Relaxed structures: In2SeS

One point defect at a time was put into In2SeS: In vacancy (next to 1 In and 3 Se); Se interstitial. The perfect cell has 28 atoms. Its lattice was held, and the atoms relaxed.

A neutral Se interstitial in In2SeS (R3m), 28-atom cell, relaxed in PBE+D3(BJ) (VASP):
29
Lattice="-5.9395 1.143 8.1791 3.9596 4.5722 8.1791 -1.9798 5.7152 -8.1791" pbc="T T T"
In -1.963 5.682 -6.901
Se -4.075 5.242 -3.398
S -0.097 4.693 -2.653
In -4.018 7.222 -1.74
In -0.091 6.968 -1.505
In -1.637 3.234 -1.286
In -4.032 6.923 1.052
In -0.038 6.931 1.292
In -1.882 3.545 1.443
Se -2.014 1.149 2.519
Se -4.024 4.67 2.479
Se -2.101 8.014 2.515
Se -5.947 7.999 2.574
Se 1.867 8.064 2.746
Se 0.045 4.717 2.753
S -4.179 2.516 5.47
S 0.08 2.548 5.467
S -2.11 5.677 5.482
S -3.949 9.09 5.533
S 2.051 5.705 5.561
In -4.091 4.677 6.732
In -0.038 4.764 6.665
S -0.062 8.648 6.752
In -2.397 7.696 6.955
In -0.11 4.622 9.441
In -4.008 4.626 9.541
In -2.151 7.922 9.7
Se -2.009 5.631 10.961
In -1.933 5.641 14.848
